Relaxed structures: InGa2N3

In InGa2N3, every In atom was replaced by Al, Sc, Y or Bi. Each began in the structure of InGa2N3, and the atoms and the lattice relaxed within its symmetry.

BiGa2N3 (Cm), held on the lattice of InGa2N3, relaxed in PBEsol (VASP):
{"group": "Cm", "cell": {"a": 12.19, "b": 3.291, "c": 7.867, "beta": 105.39}, "sites": [["Bi", "2a", 0.083, 0, 0.1936], ["Bi", "2a", 0.2886, 0.5, 0.5508], ["Ga", "2a", 0.0567, 0, 0.6328], ["Ga", "2a", 0.2393, 0.5, 0.9345], ["Ga", "2a", 0.3833, 0, 0.2749], ["Ga", "2a", 0.4564, 0, 0.8915], ["N", "2a", 0.1155, 0.5, 0.0355], ["N", "2a", 0.1424, 0.5, 0.6901], ["N", "2a", 0.2482, 0, 0.3538], ["N", "2a", 0.3334, 0, 0.0127], ["N", "2a", 0.4478, 0.5, 0.3994], ["N", "2a", 0.4554, 0.5, 0.7806]]}
